Relaxed structures: LaSc2BiO6

In LaSc2BiO6, every Bi atom was replaced by Ru or Lu. Each began in the structure of LaSc2BiO6, and the atoms and the lattice relaxed within its symmetry.

LaSc2LuO6 (R3), held on the lattice of LaSc2BiO6, relaxed in PBEsol:
{"group": "R3", "cell": {"a": 5.714, "c": 14.132}, "sites": [["La", "3a", 0, 0, 0.0153], ["Lu", "3a", 0, 0, 0.4962], ["O", "9b", 0.014, 0.6317, 0.5435], ["O", "9b", 0.0244, 0.418, 0.0477], ["Sc", "3a", 0, 0, 0.2776], ["Sc", "3a", 0, 0, 0.7831]]}
